Computed properties of SnZr2S3Se3 (R3)

SnZr2S3Se3 was built from HfZr2S3Se3 (R3; itself made from ZrSSe by substitution) by replacing Hf by Sn.

r2SCAN+D3(BJ): meta-GGA DFT (VASP), gave the structure
HSE06+D3(BJ): hybrid DFT (VASP), at the r2SCAN+D3(BJ) geometry
rev-vdW-DF2: plane-wave DFT (VASP), relaxed for itself

Computing times, on virtual CPUs of a shared Intel Xeon server
Method | k-points | One run
r2SCAN+D3(BJ) (VASP) | 6×6×6 | 3.4 min on 4 CPUs
rev-vdW-DF2 (VASP) | 6×6×6 | 2.7 min on 6 CPUs
r2SCAN+rVV10 (VASP) | 6×6×6 | 7.1 min on 2 CPUs
HSE06+D3(BJ) (VASP) | 6×6×6 | 32 min on 16 CPUs
One run is the wall time to compute the 9-atom cell from scratch, at fixed geometry with those k-points, plus any analysis of its bands, orbitals and charges, which differs between methods. HSE06+D3(BJ) (VASP) takes its exact exchange from every second k-point along each axis.

The formation energy's elemental references include the S8 molecule. Optical values are for the mean permittivity over polarisations, from direct transitions, broadened by 0.1 eV or more, and lack excitons, local fields and phonons. They have a k-mesh of their own (8×8×8), which can leave them a few per cent off. For HSE06+D3(BJ) they come from the transitions of r2SCAN+D3(BJ), all moved by the difference between the direct gaps, which can jump by a few tenths of an eV where that gap changes its k-point or its bands. The onset of absorption is not the band gap. In tests on known crystals, it was typically 23% too low in PBEsol and 8% too low in r2SCAN, but 9% too high with the hybrid HSE06.

Trigonal, R3 (No. 146, hexagonal axes), with a = 6.484 Å, c = 18.262 Å
S 9b (0.3244, 0.3240, 0.2528)
Se 9b (0.3339, 0.0134, 0.0845)
Zr 3a (0, 0, 0.9901), 3a (0, 0, 0.6563)
Sn 3a (0, 0, 0.3415)

Zr has 3 S at 2.54 and 3 Se at 2.73 to 2.74 Å; Sn has 3 S at 2.65 and 3 Se at 2.64 Å.

Property | Method and value
Band gap (eV) | r2SCAN+D3(BJ) gives 0.53, HSE06+D3(BJ) gives 0.93, rev-vdW-DF2 gives 0.14
Formation energy (eV/atom) | r2SCAN+D3(BJ) gives −1.260, rev-vdW-DF2 gives −1.112
Volume per atom (Å³) | r2SCAN+D3(BJ) gives 24.63, rev-vdW-DF2 gives 24.54
Onset of strong absorption (10 per μm), in eV | r2SCAN+D3(BJ) gives 1.42, HSE06+D3(BJ) gives 1.80, rev-vdW-DF2 gives 1.01
Reflectance at 589 nm (%) | r2SCAN+D3(BJ) gives 31.8, HSE06+D3(BJ) gives 35.5, rev-vdW-DF2 gives 38.4
Refractive index at 589 nm | r2SCAN+D3(BJ) gives 3.41, HSE06+D3(BJ) gives 3.44, rev-vdW-DF2 gives 3.71

In r2SCAN+D3(BJ) the gap is indirect; the valence edge is mainly Se p and S p; the conduction edge is mainly Zr d and Sn s.